Crystal record: Fe2CoPt2Mn3 (C2/m)

Fe2CoPt2Mn3 was derived from Fe2CoPt2Ni3 (C2/m; itself made from Ni3Fe by substitution) by replacing Ni by Mn.

Structure relaxed by PBE in a DFT program. Also run on that structure: r2SCAN. Relaxed separately: the machine-learned potential MACE-MPA-0.

Computing times, on virtual CPUs of a shared Intel Xeon (Granite Rapids) server
Method | k-points | One run
PBE | 9×9×9 | 73 s on 16 CPUs
r2SCAN | 9×9×9 | 2.4 min on 8 CPUs
MACE-MPA-0 | n/a | under 1 s on 1 CPU
One run is the wall time to compute the 8-atom cell from scratch, at fixed geometry with those k-points, plus any analysis of its bands, orbitals and charges, which differs between methods.

The density of states is a broadened average over interpolated bands, and can be 20% or more from the value at the Fermi level itself. The formation energy's elemental references include antiferromagnetic fcc Mn. The spins were started parallel, and another order may lie lower.

{"space_group": "C2/m (No. 12)", "abc_angstrom": [9.202, 5.369, 5.192], "angles": [90, 122.24, 90], "sites": [["Fe", "2a", 0, 0, 0], ["Fe", "2d", 0, 0.5, 0.5], ["Co", "2c", 0, 0, 0.5], ["Mn", "2b", 0, 0.5, 0], ["Mn", "4f", 0.25, 0.25, 0.5], ["Pt", "4e", 0.25, 0.25, 0]]}

Property | Method and value
Formation energy (eV/atom) | PBE gives 0.050, MACE-MPA-0 gives −0.038
Spin moment per atom (μB) | PBE gives 2.21, r2SCAN gives 2.48
Volume per atom (Å³) | PBE gives 13.56, MACE-MPA-0 gives 13.22
Bulk modulus (GPa) | MACE-MPA-0 gives 137
Density of states within 0.4 eV of E_F (states/eV per atom) | PBE gives 1.21, r2SCAN gives 0.68

It has no band gap in PBE, and the states at the Fermi level are mainly Mn d and Fe d.

At 0 K, MACE-MPA-0 finds no imaginary vibration in a supercell of 64 atoms. In PBE it is unstable against its elements.